Relaxed structures: Cs3YBr6

Hydrostatic pressure was applied to Cs3YBr6. The atoms and the lattice relaxed at each pressure.

Cs3YBr6 (Fm-3m), unstable to distortion according to a learned potential, relaxed in r2SCAN (VASP):
{"group": "Fm-3m", "cell": {"a": 12.317}, "sites": [["Br", "24e", 0, 0, 0.2256], ["Cs", "4b", 0, 0, 0.5], ["Cs", "8c", 0.25, 0.25, 0.25], ["Y", "4a", 0, 0, 0]]}

Cs3YBr6 (Fm-3m), unstable to distortion according to a learned potential, relaxed in PBEsol (Quantum ESPRESSO):
{"group": "Fm-3m", "cell": {"a": 12.155}, "sites": [["Br", "24e", 0, 0, 0.2266], ["Cs", "4b", 0, 0, 0.5], ["Cs", "8c", 0.25, 0.25, 0.25], ["Y", "4a", 0, 0, 0]]}

Cs3YBr6 (Fm-3m), unstable to distortion according to a learned potential, relaxed in LDA (SIESTA):
{"group": "Fm-3m", "cell": {"a": 11.884}, "sites": [["Br", "24e", 0, 0, 0.2287], ["Cs", "4b", 0, 0, 0.5], ["Cs", "8c", 0.25, 0.25, 0.25], ["Y", "4a", 0, 0, 0]]}

Cs3YBr6 (Fm-3m), at 1.5 GPa, relaxed in r2SCAN (VASP):
{"group": "Fm-3m", "cell": {"a": 11.964}, "sites": [["Br", "24e", 0, 0, 0.2289], ["Cs", "4b", 0, 0, 0.5], ["Cs", "8c", 0.25, 0.25, 0.25], ["Y", "4a", 0, 0, 0]]}

Cs3YBr6 (Fm-3m), at 1.5 GPa, relaxed in PBEsol (Quantum ESPRESSO):
{"group": "Fm-3m", "cell": {"a": 11.808}, "sites": [["Br", "24e", 0, 0, 0.2299], ["Cs", "4b", 0, 0, 0.5], ["Cs", "8c", 0.25, 0.25, 0.25], ["Y", "4a", 0, 0, 0]]}

Cs3YBr6 (Fm-3m), at 1.5 GPa, relaxed in LDA (SIESTA):
{"group": "Fm-3m", "cell": {"a": 11.623}, "sites": [["Br", "24e", 0, 0, 0.231], ["Cs", "4b", 0, 0, 0.5], ["Cs", "8c", 0.25, 0.25, 0.25], ["Y", "4a", 0, 0, 0]]}

Cs3YBr6 (Fm-3m), at 3 GPa, relaxed in r2SCAN (VASP):
{"group": "Fm-3m", "cell": {"a": 11.726}, "sites": [["Br", "24e", 0, 0, 0.2308], ["Cs", "4b", 0, 0, 0.5], ["Cs", "8c", 0.25, 0.25, 0.25], ["Y", "4a", 0, 0, 0]]}

Cs3YBr6 (Fm-3m), at 3 GPa, relaxed in PBEsol (Quantum ESPRESSO):
{"group": "Fm-3m", "cell": {"a": 11.575}, "sites": [["Br", "24e", 0, 0, 0.2318], ["Cs", "4b", 0, 0, 0.5], ["Cs", "8c", 0.25, 0.25, 0.25], ["Y", "4a", 0, 0, 0]]}

Cs3YBr6 (Fm-3m), at 3 GPa, relaxed in LDA (SIESTA):
{"group": "Fm-3m", "cell": {"a": 11.429}, "sites": [["Br", "24e", 0, 0, 0.2325], ["Cs", "4b", 0, 0, 0.5], ["Cs", "8c", 0.25, 0.25, 0.25], ["Y", "4a", 0, 0, 0]]}

Cs3YBr6 (Fm-3m), at 6 GPa, relaxed in r2SCAN (VASP):
{"group": "Fm-3m", "cell": {"a": 11.393}, "sites": [["Br", "24e", 0, 0, 0.2332], ["Cs", "4b", 0, 0, 0.5], ["Cs", "8c", 0.25, 0.25, 0.25], ["Y", "4a", 0, 0, 0]]}

Cs3YBr6 (Fm-3m), at 6 GPa, relaxed in PBEsol (Quantum ESPRESSO):
{"group": "Fm-3m", "cell": {"a": 11.249}, "sites": [["Br", "24e", 0, 0, 0.2342], ["Cs", "4b", 0, 0, 0.5], ["Cs", "8c", 0.25, 0.25, 0.25], ["Y", "4a", 0, 0, 0]]}

Cs3YBr6 (Fm-3m), at 6 GPa, relaxed in LDA (SIESTA):
{"group": "Fm-3m", "cell": {"a": 11.146}, "sites": [["Br", "24e", 0, 0, 0.2344], ["Cs", "4b", 0, 0, 0.5], ["Cs", "8c", 0.25, 0.25, 0.25], ["Y", "4a", 0, 0, 0]]}
